RhCuAl4 (Cmmm)

This crystal was derived from PtCuAl4 (Cmmm; itself made from Al2Cu by substitution) by replacing Pt by Rh.

Structure relaxed by PBEsol in the program GPAW. Relaxed separately: the machine-learned potential PET-OMat-S.

Computing times, on virtual CPUs of a shared server
Method | k-points | One run
PBEsol (GPAW) | 8×8×9 | 2.8 min on 2 CPUs
r2SCAN (VASP) | 8×8×9 | not given
PET-OMat-S | n/a | under 1 s on 1 CPU
One run is the wall time to compute the 6-atom cell from scratch, at fixed geometry with those k-points, plus any analysis of its bands, orbitals and charges, which differs between methods.

A machine-learned potential finds that this structure, once disturbed, distorts and gains at least 57 meV per atom. The density of states is a broadened average over interpolated bands, and can be 20% or more from the value at the Fermi level itself.

The crystal is orthorhombic (Cmmm). Its primitive cell in JSON:
{"lattice_angstrom": [[2.7326, -4.2357, 0.0], [2.7326, 4.2357, 0.0], [0.0, 0.0, 4.2462]], "species": ["Al", "Al", "Al", "Al", "Cu", "Rh"], "fractional": [[0.2511, 0.2511, 0.5], [0.0, 0.5, 0.0], [0.7489, 0.7489, 0.5], [0.5, 0.0, 0.0], [0.5, 0.5, 0.0], [0.0, 0.0, 0.0]]}

At 0 K, local-orbital PBE in the program CP2K finds it unstable, with imaginary vibration at the zone centre (down to 108i cm⁻¹).

Property | PBEsol | PET-OMat-S
Formation energy (eV/atom) | −0.352 | −0.368
Volume per atom (Å³) | 16.38 | 16.65
Density of states at E_F (states/eV per atom) | 0.40 | n/a
Highest phonon at Γ (cm⁻¹) | n/a | 371

It has no band gap in PBEsol, and the states at the Fermi level are mainly Rh d and Al p.